Relaxed structures: PbCdTe2

Films of PbCdTe2 with (11-20) faces were cut to different thicknesses. Each has the bulk's composition, and bare surfaces. Indices refer to the conventional cell of the ordered crystal (R-3m). On the cubic axes of the simpler crystal in which Cd and Pb aren't told apart, (11-20) is of the type {110}. The in-plane lattice was held at the bulk's, and all atoms relaxed.

The (11-20) surface of PbCdTe2 (R-3m), 4.4 Å film, relaxed in PBEsol (GPAW):
8
Lattice="7.5684 -0.0002 0 -2.5539 7.1742 0 0 0 15.1983" pbc="T T F"
Te 1.353 1.452 6.383
Te 3.661 5.722 6.383
Pb -1.277 3.587 6.608
Cd 3.784 0 7.472
Cd 2.507 3.587 7.727
Pb 0 0 8.59
Te 4.938 2.135 8.815
Te 0.076 5.039 8.815
